SrPtSi2 (R-3m)

This crystal was built from SrPtAl2 (R-3m) by replacing Al by Si.

We optimised the atoms and lattice with plane-wave r2SCAN, keeping the symmetry. For comparison we relaxed it with the hybrid HSE06.

Computing times, on virtual CPUs of a shared AMD EPYC server
Method | k-points | One run
r2SCAN | 10×10×10 | 39 s on 1 CPU
r2SCAN+SOC | 10×10×10 | 62 s on 1 CPU
HISS | 8×8×8 | 34 s on 4 CPUs
HSE06 | 8×8×8 | 29 s on 4 CPUs
One run is the wall time to compute the 4-atom cell from scratch, at fixed geometry with those k-points, plus any analysis of its bands, orbitals and charges, which differs between methods.

The plasma energy is the unscreened one, from the bands' slopes on the Fermi surface, which was sampled on a fine grid of its own, and not on the k-mesh. It is not the plasmon's energy, which is shifted by transitions between bands. Among metals that have been measured, Drude fits to optical data mostly come within 10% of such values for simple and noble metals. They are up to about 40% lower for transition metals and their compounds, and lower still for strongly correlated ones. The mean over directions is a root mean square, and can be far from the value in any one direction: here the values in the basal plane and along c differ by a factor of up to 1.6. Spin-orbit coupling can matter with Pt: in tests on metals with 5d elements, it lowered the plasma energy by 5% typically and 17% at most. The product ρλ of resistivity and mean free path follows from the Fermi surface alone, which was sampled on a fine grid of its own, and not on the k-mesh. It assumes one mean free path λ for all electrons, and gives neither ρ nor λ by itself. The smaller it is, the less resistivity a thin film's or wire's surfaces add. As a guide to real films it is rough: among metals that have been measured, fits to resistivity against thickness match it for some, and are larger for most, at times tenfold. The mean over directions is a harmonic one, and can be far from the value in any one direction: here the values in the basal plane and along c differ by a factor of up to 2.3. Spin-orbit coupling can matter with Pt: in tests on W and Pt, it raised ρλ by 10 to 25%. HSE06 tends to make a metal's bands too wide and its moments too large, so a GGA is often nearer to measurement.

The crystal is trigonal (R-3m). Its primitive cell in extended XYZ format, in Å:
4
Lattice="-2.052 3.5542 0 2.052 3.5542 0 -2.052 -1.1847 -5.6745" pbc="T T T"
Si 0 2.369 -2.112
Si -2.052 3.554 -3.562
Sr 0 0 0
Pt -2.052 1.185 -2.837

Property | r2SCAN | HSE06
Formation energy (eV/atom) | −0.786 | −0.786
Volume per atom (Å³) | 20.69 | 20.65
Drude plasma energy (mean over directions), in eV | 4.60 | n/a
Resistivity times mean free path, ρλ (mean over directions), in 10⁻¹⁶ Ω m² | 18.6 | n/a

It has no band gap in r2SCAN. It has none in HISS or HSE06 either.

At 0 K, PBEsol in a DFT program finds no imaginary vibration in a supercell of 256 atoms.